Relaxed structures: InGaTe2

The amount of Ge in a sheet of InGaTe2 was varied, by putting it in place of one Ga atom in cells of 36 and 16 atoms. In each cell the atoms and the in-plane lattice relaxed.

Ge substituting for Ga in a sheet of InGaTe2, 11.1% Ge, spin-polarized, relaxed in r2SCAN (VASP):
36
Lattice="12.6695 0 0 -6.3348 10.9721 0 0 0 18.5282" pbc="T T F"
Te 2.209 1.163 6.604
Te 6.335 1.217 6.633
Te 10.46 1.163 6.604
Te 4.222 4.876 6.636
Te 8.448 4.876 6.636
Te 0 4.99 6.604
Te -2.11 8.535 6.633
Te 2.11 8.535 6.633
Te 6.335 8.536 6.636
Ge 0 2.438 7.693
Ga 6.335 6.096 7.842
Ga 0 9.753 7.849
Ga 4.245 2.438 7.851
Ga 8.425 2.438 7.851
Ga -2.122 6.114 7.851
Ga 2.122 6.114 7.851
Ga -4.213 9.734 7.851
Ga 4.213 9.734 7.851
In 0 2.438 10.428
In 4.23 2.44 10.466
In 8.44 2.44 10.466
In -2.116 6.1 10.466
In 2.116 6.1 10.466
In 6.335 6.096 10.462
In -4.222 9.746 10.466
In 4.222 9.746 10.466
In 0 9.753 10.468
Te 2.11 1.22 11.88
Te 6.335 1.218 11.902
Te 10.56 1.22 11.88
Te 0 4.874 11.88
Te 4.225 4.877 11.897
Te 8.445 4.877 11.897
Te -2.11 8.535 11.902
Te 2.11 8.535 11.902
Te 6.335 8.532 11.897

Ge substituting for Ga in a sheet of InGaTe2, 11.1% Ge, spin-polarized, relaxed in PBEsol (GPAW):
36
Lattice="12.5148 0 0 -6.2574 10.8381 0 0 0 18.5282" pbc="T T F"
Te 2.177 1.151 6.604
Te 6.257 1.199 6.621
Te 10.338 1.151 6.604
Te 4.171 4.817 6.626
Te 8.343 4.817 6.626
Te 0 4.923 6.604
Te -2.082 8.432 6.621
Te 2.082 8.432 6.621
Te 6.257 8.43 6.626
Ge 0 2.408 7.703
Ga 4.197 2.412 7.864
Ga 8.318 2.412 7.864
Ga -2.102 6.041 7.864
Ga 2.102 6.041 7.864
Ga 6.257 6.021 7.854
Ga -4.162 9.61 7.864
Ga 0 9.634 7.861
Ga 4.162 9.61 7.864
In 0 2.408 10.415
In 4.182 2.411 10.459
In 8.333 2.411 10.459
In -2.093 6.028 10.459
In 2.093 6.028 10.459
In 6.257 6.021 10.455
In -4.169 9.624 10.459
In 0 9.634 10.461
In 4.169 9.624 10.459
Te 2.083 1.206 11.876
Te 6.257 1.201 11.909
Te 10.432 1.206 11.876
Te 0 4.814 11.876
Te 4.174 4.818 11.901
Te 8.341 4.818 11.901
Te -2.083 8.431 11.909
Te 2.083 8.431 11.909
Te 6.257 8.427 11.901

Ge substituting for Ga in a sheet of InGaTe2, 25% Ge, relaxed in r2SCAN (VASP):
16
Lattice="8.4686 0 0 -4.2343 7.3341 0 0 0 18.5282" pbc="T T F"
Te 2.217 1.164 6.604
Te 6.251 1.164 6.604
Te 0 5.005 6.604
Te 4.234 4.889 6.663
Ge 0 2.445 7.684
Ga 4.234 2.44 7.871
Ga -2.113 6.114 7.871
Ga 2.113 6.114 7.871
In 0 2.445 10.428
In 4.234 2.438 10.485
In -2.111 6.115 10.485
In 2.111 6.115 10.485
Te 2.111 1.226 11.899
Te 6.357 1.226 11.899
Te 0 4.883 11.899
Te 4.234 4.889 11.894

Ge substituting for Ga in a sheet of InGaTe2, 25% Ge, relaxed in PBEsol (GPAW):
16
Lattice="8.3552 0 0 -4.1776 7.2358 0 0 0 18.5282" pbc="T T F"
Te 2.198 1.143 6.594
Te 6.157 1.143 6.594
Te 0 4.95 6.594
Te 4.178 4.824 6.658
Ge 0 2.412 7.671
Ga 4.178 2.413 7.894
Ga -2.09 6.029 7.894
Ga 2.09 6.029 7.894
In 0 2.412 10.393
In 4.178 2.404 10.485
In -2.082 6.034 10.485
In 2.082 6.034 10.485
Te 2.073 1.215 11.9
Te 6.282 1.215 11.9
Te 0 4.806 11.9
Te 4.178 4.824 11.905
